Relaxed structures: Sc3InS6

Superlattices of Sc3InS6 and Sc3InSe6 were built with (0001) interfaces. Each has n planes of S and then n of Se, and n was varied. Each stands free: its atoms and lattice relaxed, so the two kinds of layer share one in-plane lattice. The two pure crystals are given unstrained, in the same structure.

Sc3InS6 (R3), relaxed in PBEsol (VASP):
{"group": "R3", "cell": {"a": 6.445, "c": 17.472}, "sites": [["In", "3a", 0, 0, 0.2979], ["S", "9b", 0.0223, 0.6683, 0.0696], ["S", "9b", 0.0355, 0.3552, 0.5694], ["Sc", "3a", 0, 0, 0.4941], ["Sc", "3a", 0, 0, 0.8048], ["Sc", "3a", 0, 0, 0.9998]]}

Sc3InSe3S3 (R3), 1 + 1 superlattice, relaxed in PBEsol (VASP):
{"group": "R3", "cell": {"a": 6.578, "c": 18.011}, "sites": [["In", "3a", 0, 0, 0.2978], ["S", "9b", 0.0328, 0.3561, 0.5682], ["Sc", "3a", 0, 0, 0.4993], ["Sc", "3a", 0, 0, 0.8094], ["Sc", "3a", 0, 0, 0.993], ["Se", "9b", 0.0204, 0.6712, 0.0698]]}

Sc3InSe3S3 (R3), 1 + 1 superlattice, relaxed in r2SCAN (VASP):
{"group": "R3", "cell": {"a": 6.64, "c": 18.156}, "sites": [["In", "3a", 0, 0, 0.7026], ["S", "9b", 0.0078, 0.3093, 0.0984], ["Sc", "3a", 0, 0, 0.0059], ["Sc", "3a", 0, 0, 0.1912], ["Sc", "3a", 0, 0, 0.5002], ["Se", "9b", 0.003, 0.688, 0.5972]]}

Sc3InSe3S3 (R3), 2 + 2 superlattice, relaxed in HSE06 (VASP):
{"group": "R3", "cell": {"a": 6.642, "c": 36.033}, "sites": [["In", "3a", 0, 0, 0.1504], ["In", "3a", 0, 0, 0.6477], ["S", "9b", 0.0082, 0.702, 0.9531], ["S", "9b", 0.0248, 0.357, 0.366], ["Sc", "3a", 0, 0, 0.0011], ["Sc", "3a", 0, 0, 0.2517], ["Sc", "3a", 0, 0, 0.3988], ["Sc", "3a", 0, 0, 0.4985], ["Sc", "3a", 0, 0, 0.7424], ["Sc", "3a", 0, 0, 0.9061], ["Se", "9b", 0.0042, 0.3145, 0.2035], ["Se", "9b", 0.0141, 0.6988, 0.4497]]}

Sc3InSe3S3 (R3), 2 + 2 superlattice, relaxed in PBEsol (VASP):
{"group": "R3", "cell": {"a": 6.59, "c": 35.844}, "sites": [["In", "3a", 0, 0, 0.1509], ["In", "3a", 0, 0, 0.6479], ["S", "9b", 0.0115, 0.7029, 0.9531], ["S", "9b", 0.0216, 0.3538, 0.3659], ["Sc", "3a", 0, 0, 0.0009], ["Sc", "3a", 0, 0, 0.2513], ["Sc", "3a", 0, 0, 0.3992], ["Sc", "3a", 0, 0, 0.4978], ["Sc", "3a", 0, 0, 0.7414], ["Sc", "3a", 0, 0, 0.9067], ["Se", "9b", 0.006, 0.319, 0.2037], ["Se", "9b", 0.0138, 0.6478, 0.1163]]}

Sc3InSe3S3 (R3), 2 + 2 superlattice, relaxed in r2SCAN (VASP):
{"group": "R3", "cell": {"a": 6.649, "c": 36.178}, "sites": [["In", "3a", 0, 0, 0.3519], ["In", "3a", 0, 0, 0.8492], ["S", "9b", 0.0008, 0.3109, 0.3007], ["S", "9b", 0.0345, 0.6757, 0.7136], ["Sc", "3a", 0, 0, 0.0937], ["Sc", "3a", 0, 0, 0.2576], ["Sc", "3a", 0, 0, 0.5019], ["Sc", "3a", 0, 0, 0.6011], ["Sc", "3a", 0, 0, 0.7485], ["Sc", "3a", 0, 0, 0.9991], ["Se", "9b", 0.0212, 0.35, 0.4632], ["Se", "9b", 0.0309, 0.6808, 0.2171]]}

Sc3InSe6 (R3), relaxed in PBEsol (VASP):
{"group": "R3", "cell": {"a": 6.745, "c": 18.334}, "sites": [["In", "3a", 0, 0, 0.7001], ["Sc", "3a", 0, 0, 0.0027], ["Sc", "3a", 0, 0, 0.1929], ["Sc", "3a", 0, 0, 0.509], ["Se", "9b", 0.0026, 0.6849, 0.597], ["Se", "9b", 0.0166, 0.367, 0.7637]]}

Sc3InSe6 (R3), relaxed in r2SCAN (VASP):
{"group": "R3", "cell": {"a": 6.808, "c": 18.497}, "sites": [["In", "3a", 0, 0, 0.2995], ["Sc", "3a", 0, 0, 0.4927], ["Sc", "3a", 0, 0, 0.8061], ["Sc", "3a", 0, 0, 0.9982], ["Se", "9b", 0.0205, 0.6686, 0.0695], ["Se", "9b", 0.0324, 0.3527, 0.5695]]}
